Tetragonal YCuZnGe2 from first principles

This crystal was modelled from YCuZnAl2 (I4mm) by replacing Al by Ge.

The geometry is from r2SCAN (VASP, 500 eV cutoff) under symmetry constraints. Values from the machine-learned potential PET-OMat-S follow a separate relaxation.

Computing times, on virtual CPUs of a shared Intel Xeon server
Method | k-points | One run
r2SCAN (VASP) | 9×9×9 | not given
r2SCAN (GPAW) | 9×9×9 | 2.2 min on 4 CPUs
OFR2 (VASP) | 9×9×9 | not given
PET-OMat-S | n/a | under 1 s on 1 CPU
One run is the wall time to compute the 5-atom cell from scratch, at fixed geometry with those k-points, plus any analysis of its bands, orbitals and charges, which differs between methods.

The density of states is a broadened average over interpolated bands, and can be 20% or more from the value at the Fermi level itself.

Property | Method and value
Formation energy (eV/atom) | r2SCAN gives −0.380, PET-OMat-S gives −0.356
Volume per atom (Å³) | r2SCAN gives 17.82, PET-OMat-S gives 18.37
Bulk modulus (GPa) | PET-OMat-S gives 81
Density of states at E_F (states/eV per atom) | r2SCAN gives 0.27

It has no band gap in r2SCAN.

At 0 K, PET-OMat-S finds no imaginary vibration in a supercell of 40 atoms.

The crystal is tetragonal (I4mm). Its primitive cell in fractional coordinates:
a, b, c = 4.252, 4.252, 5.773 Å; α, β, γ = 111.61°, 68.39°, 90°
Ge 0.7561 0.7439 0.4879
Ge 0.2561 0.2439 0.4879
Cu 0.3737 0.6263 0.2527
Zn 0.6097 0.3903 0.7807
Y 0.0054 0.9946 0.9891